Relaxed structures: Sr3ScRhO6

In Sr3ScRhO6, one Sr atom in 12 was replaced by Na, In or La. All runs used one cell of 44 atoms, in which the atoms and the lattice relaxed.

Na substituting for Sr in Sr3ScRhO6 (R-3c), 1 in 12, spin-polarized, relaxed in r2SCAN:
{"group": "C2", "cell": {"a": 15.692, "b": 9.663, "c": 9.237, "beta": 121.83}, "sites": [["Na", "2b", 0, 0.0153, 0.5], ["O", "4c", 0.0193, 0.9406, 0.2341], ["O", "4c", 0.0206, 0.4409, 0.7381], ["O", "4c", 0.0762, 0.7114, 0.9547], ["O", "4c", 0.0766, 0.2135, 0.4548], ["O", "4c", 0.1083, 0.2788, 0.1633], ["O", "4c", 0.11, 0.7754, 0.668], ["O", "4c", 0.142, 0.4716, 0.5857], ["O", "4c", 0.1426, 0.9707, 0.0882], ["O", "4c", 0.1742, 0.5386, 0.2957], ["O", "4c", 0.1772, 0.0369, 0.8025], ["O", "4c", 0.2289, 0.308, 0.0101], ["O", "4c", 0.2295, 0.8095, 0.5118], ["Rh", "4c", 0.125, 0.3756, 0.3747], ["Rh", "4c", 0.1257, 0.8745, 0.8764], ["Sc", "2a", 0, 0.8741, 0], ["Sc", "2b", 0, 0.3729, 0.5], ["Sc", "4c", 0.2488, 0.8755, 0.7499], ["Sr", "2a", 0, 0.5048, 0], ["Sr", "4c", 0.0642, 0.6963, 0.3832], ["Sr", "4c", 0.0646, 0.1873, 0.8758], ["Sr", "4c", 0.1826, 0.059, 0.3711], ["Sr", "4c", 0.1847, 0.5592, 0.8682], ["Sr", "4c", 0.2491, 0.2431, 0.749]]}

Na substituting for Sr in Sr3ScRhO6 (R-3c), 1 in 12, spin-polarized, relaxed in PBEsol:
{"group": "C2", "cell": {"a": 15.584, "b": 9.592, "c": 9.172, "beta": 121.85}, "sites": [["Na", "2b", 0, 0.014, 0.5], ["O", "4c", 0.0194, 0.9411, 0.2347], ["O", "4c", 0.0205, 0.4414, 0.7386], ["O", "4c", 0.0762, 0.7107, 0.9542], ["O", "4c", 0.0768, 0.2132, 0.4547], ["O", "4c", 0.1078, 0.2788, 0.1626], ["O", "4c", 0.1094, 0.7753, 0.6678], ["O", "4c", 0.1426, 0.4718, 0.5862], ["O", "4c", 0.1431, 0.9708, 0.0886], ["O", "4c", 0.1742, 0.5393, 0.2959], ["O", "4c", 0.1775, 0.0375, 0.8036], ["O", "4c", 0.2286, 0.3076, 0.0093], ["O", "4c", 0.2294, 0.8092, 0.5113], ["Rh", "4c", 0.1251, 0.3758, 0.3747], ["Rh", "4c", 0.1258, 0.8744, 0.8768], ["Sc", "2a", 0, 0.874, 0], ["Sc", "2b", 0, 0.3731, 0.5], ["Sc", "4c", 0.249, 0.8755, 0.7504], ["Sr", "2a", 0, 0.5053, 0], ["Sr", "4c", 0.0646, 0.6964, 0.3836], ["Sr", "4c", 0.0648, 0.1876, 0.8762], ["Sr", "4c", 0.1823, 0.0589, 0.3705], ["Sr", "4c", 0.1844, 0.559, 0.8676], ["Sr", "4c", 0.249, 0.2427, 0.7491]]}

In substituting for Sr in Sr3ScRhO6 (R-3c), 1 in 12, spin-polarized, relaxed in r2SCAN:
{"group": "C2", "cell": {"a": 15.679, "b": 9.662, "c": 9.273, "beta": 121.83}, "sites": [["In", "2b", 0, 0.0296, 0.5], ["O", "4c", 0.0205, 0.9404, 0.2348], ["O", "4c", 0.0209, 0.442, 0.7379], ["O", "4c", 0.074, 0.2096, 0.4564], ["O", "4c", 0.0784, 0.7109, 0.96], ["O", "4c", 0.1086, 0.2782, 0.1637], ["O", "4c", 0.1112, 0.7691, 0.6716], ["O", "4c", 0.1422, 0.9727, 0.087], ["O", "4c", 0.1423, 0.4709, 0.5869], ["O", "4c", 0.1687, 0.0379, 0.7882], ["O", "4c", 0.1749, 0.5371, 0.2964], ["O", "4c", 0.2278, 0.3102, 0.0104], ["O", "4c", 0.229, 0.8075, 0.5116], ["Rh", "4c", 0.125, 0.3746, 0.3745], ["Rh", "4c", 0.1253, 0.8737, 0.8763], ["Sc", "2a", 0, 0.8742, 0], ["Sc", "2b", 0, 0.379, 0.5], ["Sc", "4c", 0.2479, 0.8736, 0.7477], ["Sr", "2a", 0, 0.5056, 0], ["Sr", "4c", 0.0636, 0.6966, 0.3827], ["Sr", "4c", 0.0651, 0.1899, 0.8816], ["Sr", "4c", 0.1847, 0.0582, 0.3709], ["Sr", "4c", 0.1852, 0.5584, 0.87], ["Sr", "4c", 0.2497, 0.7444, 0.25]]}

In substituting for Sr in Sr3ScRhO6 (R-3c), 1 in 12, spin-polarized, relaxed in PBEsol:
{"group": "C2", "cell": {"a": 15.583, "b": 9.585, "c": 9.205, "beta": 121.87}, "sites": [["In", "2b", 0, 0.022, 0.5], ["O", "4c", 0.0196, 0.941, 0.2354], ["O", "4c", 0.021, 0.442, 0.7385], ["O", "4c", 0.0754, 0.2104, 0.4576], ["O", "4c", 0.0777, 0.7102, 0.9585], ["O", "4c", 0.1082, 0.278, 0.1631], ["O", "4c", 0.1094, 0.7725, 0.6697], ["O", "4c", 0.1426, 0.4722, 0.5868], ["O", "4c", 0.1428, 0.9716, 0.089], ["O", "4c", 0.1707, 0.038, 0.7933], ["O", "4c", 0.1749, 0.5384, 0.2959], ["O", "4c", 0.2278, 0.3089, 0.0099], ["O", "4c", 0.2288, 0.8075, 0.5114], ["Rh", "4c", 0.125, 0.375, 0.3746], ["Rh", "4c", 0.1258, 0.8737, 0.8776], ["Sc", "2a", 0, 0.8738, 0], ["Sc", "2b", 0, 0.3779, 0.5], ["Sc", "4c", 0.2487, 0.8743, 0.7484], ["Sr", "2a", 0, 0.5056, 0], ["Sr", "4c", 0.0643, 0.6959, 0.383], ["Sr", "4c", 0.0651, 0.19, 0.8807], ["Sr", "4c", 0.1841, 0.0583, 0.3711], ["Sr", "4c", 0.1848, 0.5584, 0.8689], ["Sr", "4c", 0.2499, 0.2442, 0.7497]]}

La substituting for Sr in Sr3ScRhO6 (R-3c), 1 in 12, spin-polarized, relaxed in r2SCAN:
{"group": "C2", "cell": {"a": 15.825, "b": 9.683, "c": 9.266, "beta": 122.33}, "sites": [["La", "2b", 0, 0.0061, 0.5], ["O", "4c", 0.0221, 0.9424, 0.2422], ["O", "4c", 0.0228, 0.4381, 0.7396], ["O", "4c", 0.0738, 0.2006, 0.46], ["O", "4c", 0.0739, 0.7129, 0.9511], ["O", "4c", 0.1057, 0.7823, 0.6586], ["O", "4c", 0.1087, 0.2773, 0.1614], ["O", "4c", 0.1409, 0.4713, 0.5888], ["O", "4c", 0.141, 0.9713, 0.0863], ["O", "4c", 0.1698, 0.0392, 0.7902], ["O", "4c", 0.1764, 0.5432, 0.2887], ["O", "4c", 0.2272, 0.8094, 0.5112], ["O", "4c", 0.2307, 0.3099, 0.0141], ["Rh", "4c", 0.1234, 0.8758, 0.8726], ["Rh", "4c", 0.125, 0.3737, 0.375], ["Sc", "2a", 0, 0.8752, 0], ["Sc", "2b", 0, 0.3727, 0.5], ["Sc", "4c", 0.2485, 0.3769, 0.2512], ["Sr", "2a", 0, 0.5058, 0], ["Sr", "4c", 0.0653, 0.1926, 0.8825], ["Sr", "4c", 0.0664, 0.6857, 0.3799], ["Sr", "4c", 0.1844, 0.56, 0.8697], ["Sr", "4c", 0.1865, 0.0605, 0.3707], ["Sr", "4c", 0.2491, 0.2469, 0.7507]]}

La substituting for Sr in Sr3ScRhO6 (R-3c), 1 in 12, spin-polarized, relaxed in PBEsol:
{"group": "C2", "cell": {"a": 15.717, "b": 9.606, "c": 9.195, "beta": 122.42}, "sites": [["La", "2b", 0, 0.0059, 0.5], ["O", "4c", 0.0224, 0.9428, 0.2429], ["O", "4c", 0.0228, 0.4386, 0.7402], ["O", "4c", 0.0741, 0.2005, 0.4596], ["O", "4c", 0.0741, 0.7126, 0.9509], ["O", "4c", 0.1054, 0.7821, 0.658], ["O", "4c", 0.1082, 0.277, 0.1613], ["O", "4c", 0.1413, 0.4716, 0.5891], ["O", "4c", 0.1415, 0.9716, 0.0865], ["O", "4c", 0.1698, 0.0395, 0.7899], ["O", "4c", 0.1759, 0.5434, 0.2891], ["O", "4c", 0.2274, 0.809, 0.5104], ["O", "4c", 0.2307, 0.3096, 0.0138], ["Rh", "4c", 0.1233, 0.876, 0.8721], ["Rh", "4c", 0.1249, 0.3736, 0.3751], ["Sc", "2a", 0, 0.8753, 0], ["Sc", "2b", 0, 0.3726, 0.5], ["Sc", "4c", 0.2485, 0.3768, 0.2514], ["Sr", "2a", 0, 0.5062, 0], ["Sr", "4c", 0.0655, 0.1928, 0.8828], ["Sr", "4c", 0.0666, 0.6859, 0.3803], ["Sr", "4c", 0.1842, 0.5598, 0.8693], ["Sr", "4c", 0.1863, 0.0603, 0.3704], ["Sr", "4c", 0.249, 0.2465, 0.7506]]}
